Relaxed structures: UNi4In

A uniaxial stress strained UNi4In along [110]. Positive strain is tensile. The atoms and the rest of the lattice relaxed, so that the only stress is the imposed one.

UNi4In (F-43m), +0.5% uniaxial strain along [110], spin-polarized, relaxed in PBEsol:
{"group": "Imm2", "cell": {"a": 4.891, "b": 4.919, "c": 6.905}, "sites": [["In", "2b", 0, 0.5, 0.2495], ["Ni", "4c", 0.2486, 0, 0.3756], ["Ni", "4d", 0, 0.2486, 0.6242], ["U", "2a", 0, 0, 0.0007]]}

UNi4In (F-43m), +1% uniaxial strain along [110], spin-polarized, relaxed in PBEsol:
{"group": "Imm2", "cell": {"a": 4.887, "b": 4.944, "c": 6.887}, "sites": [["In", "2b", 0, 0.5, 0.7509], ["Ni", "4c", 0.2486, 0, 0.6244], ["Ni", "4d", 0, 0.2486, 0.3758], ["U", "2a", 0, 0, 0.9986]]}

UNi4In (F-43m), +1.5% uniaxial strain along [110], spin-polarized, relaxed in PBEsol:
{"group": "Imm2", "cell": {"a": 4.884, "b": 4.968, "c": 6.87}, "sites": [["In", "2b", 0, 0.5, 0.2486], ["Ni", "4c", 0.2485, 0, 0.3755], ["Ni", "4d", 0, 0.2486, 0.6242], ["U", "2a", 0, 0, 0.0021]]}

UNi4In (F-43m), +1.5% uniaxial strain along [110], other dimensions held, spin-polarized, relaxed in PBEsol:
{"group": "Imm2", "cell": {"a": 4.895, "b": 4.968, "c": 6.923}, "sites": [["In", "2b", 0, 0.5, 0.7512], ["Ni", "4c", 0.2485, 0, 0.6245], ["Ni", "4d", 0, 0.2486, 0.3758], ["U", "2a", 0, 0, 0.9982]]}
